Relaxed structures: Co2Au10InSn3

In Co2Au10InSn3, the spins of the Co atoms were started parallel, alternating in sign from one plane of Co to the next, or absent. Indices refer to the conventional cell of the ordered crystal (Cm). The atoms, the lattice and the sizes of the moments relaxed in each state.

Co2Au10InSn3 (Cm), spins ferromagnetic, relaxed in PBEsol:
{"group": "Cm", "cell": {"a": 10.643, "b": 8.928, "c": 7.737, "beta": 130.22}, "sites": [["Au", "2a", 0.1029, 0, 0.5133], ["Au", "2a", 0.1105, 0.5, 0.5229], ["Au", "2a", 0.1712, 0, 0.2291], ["Au", "2a", 0.179, 0.5, 0.2344], ["Au", "2a", 0.4578, 0, 0.7264], ["Au", "2a", 0.4585, 0.5, 0.7298], ["Au", "4b", 0.1614, 0.2505, 0.9981], ["Au", "4b", 0.3101, 0.2488, 0.7722], ["Co", "4b", 0.0351, 0.2535, 0.2568], ["In", "2a", 0.3385, 0.5, 0.0222], ["Sn", "2a", 0.3426, 0, 0.0264], ["Sn", "4b", 0.4129, 0.2496, 0.4706]]}

Co2Au10InSn3 (Cm), spins ferromagnetic, relaxed in HSE06 (doubtful):
{"group": "Cm", "cell": {"a": 10.214, "b": 9.343, "c": 7.91, "beta": 129.34}, "sites": [["Au", "2a", 0.0742, 0, 0.4816], ["Au", "2a", 0.0814, 0.5, 0.4916], ["Au", "2a", 0.1909, 0, 0.2424], ["Au", "2a", 0.1916, 0.5, 0.2421], ["Au", "2a", 0.4599, 0.5, 0.7459], ["Au", "2a", 0.4621, 0, 0.7459], ["Au", "4b", 0.1809, 0.251, 0.0165], ["Au", "4b", 0.2952, 0.2489, 0.7568], ["Co", "4b", 0.0471, 0.2496, 0.2522], ["In", "2a", 0.3364, 0.5, 0.9999], ["Sn", "2a", 0.3379, 0, 0.0038], ["Sn", "4b", 0.4096, 0.2499, 0.4979]]}

Co2Au10InSn3 (started in Cm), spins alternating (110) planes, relaxed in PBEsol:
16
Lattice="-6.9982 -0.051 -0.0276 -1.2655 -3.3145 -6.0322 3.0923 -6.6729 -0.0468" pbc="T T T"
Au -0.243 -8.239 -5.688
Au -2.411 -6.429 -5.433
Sn -5.23 -5.974 -5.047
Au -0.772 -4.3 -5.025
Co -3.507 -4.068 -4.393
Sn -5.541 -2.364 -4.006
Au -1.356 -1.983 -3.533
Au -0.299 -6.66 -3.291
Au -3.106 -6.611 -2.69
Au -5.254 -4.821 -2.395
Sn -1.088 -4.296 -2.028
Au -3.589 -2.674 -1.974
Co -6.323 -2.463 -1.442
In -1.434 -0.689 -0.994
Au -4.226 -0.352 -0.528
Au -3.175 -5.039 -0.293

Co2Au10InSn3 (started in Cm), spins alternating (110) planes, relaxed in HSE06:
16
Lattice="-6.9286 0.0595 0.2939 -0.9233 -3.3579 -5.9954 3.1717 -6.9978 -0.108" pbc="T T T"
Au 0.046 -8.486 -5.734
Au -2.142 -6.459 -5.471
Au -0.33 -4.405 -4.863
Sn -4.994 -6.25 -4.845
Co -2.999 -4.1 -4.118
Sn -5.222 -2.216 -3.778
Au -1.083 -2.017 -3.383
Au -0.096 -7.003 -3.225
Au -2.939 -6.785 -2.604
Au -5.133 -4.804 -2.288
Sn -1.074 -4.598 -1.988
Au -3.341 -2.702 -1.72
Co -6.014 -2.386 -0.96
In -1.286 -0.544 -0.934
Au -4.062 -0.318 -0.259
Au -3.116 -5.303 -0.09

Co2Au10InSn3 (Cm), no spin, relaxed in PBEsol:
{"group": "Cm", "cell": {"a": 10.908, "b": 8.873, "c": 7.819, "beta": 132.02}, "sites": [["Au", "2a", 0.1085, 0, 0.518], ["Au", "2a", 0.1144, 0.5, 0.5248], ["Au", "2a", 0.166, 0, 0.2297], ["Au", "2a", 0.1746, 0.5, 0.2355], ["Au", "2a", 0.4616, 0, 0.7255], ["Au", "2a", 0.4616, 0.5, 0.728], ["Au", "4b", 0.1644, 0.2499, 0.0085], ["Au", "4b", 0.3159, 0.2497, 0.7677], ["Co", "4b", 0.0151, 0.2548, 0.2433], ["In", "2a", 0.3353, 0.5, 0.0216], ["Sn", "2a", 0.3389, 0, 0.0215], ["Sn", "4b", 0.4242, 0.2493, 0.4782]]}

Co2Au10InSn3 (Cm), no spin, relaxed in HSE06 (doubtful: it relaxed to a cell whose proportions differ from the given one's by over 8%):
{"group": "Cm", "cell": {"a": 11.013, "b": 9.041, "c": 7.345, "beta": 128.21}, "sites": [["Au", "2a", 0.0503, 0, 0.2777], ["Au", "2a", 0.0523, 0.5, 0.2823], ["Au", "2a", 0.3138, 0, 0.7639], ["Au", "2a", 0.3181, 0.5, 0.7713], ["Au", "2a", 0.3775, 0, 0.451], ["Au", "2a", 0.3867, 0.5, 0.4691], ["Au", "4b", 0.1933, 0.2519, 0.226], ["Au", "4b", 0.3584, 0.2481, 0.0282], ["Co", "4b", 0.4689, 0.2428, 0.744], ["In", "2a", 0.1391, 0, 0.9506], ["Sn", "2a", 0.1356, 0.5, 0.9454], ["Sn", "4b", 0.0928, 0.2496, 0.5462]]}
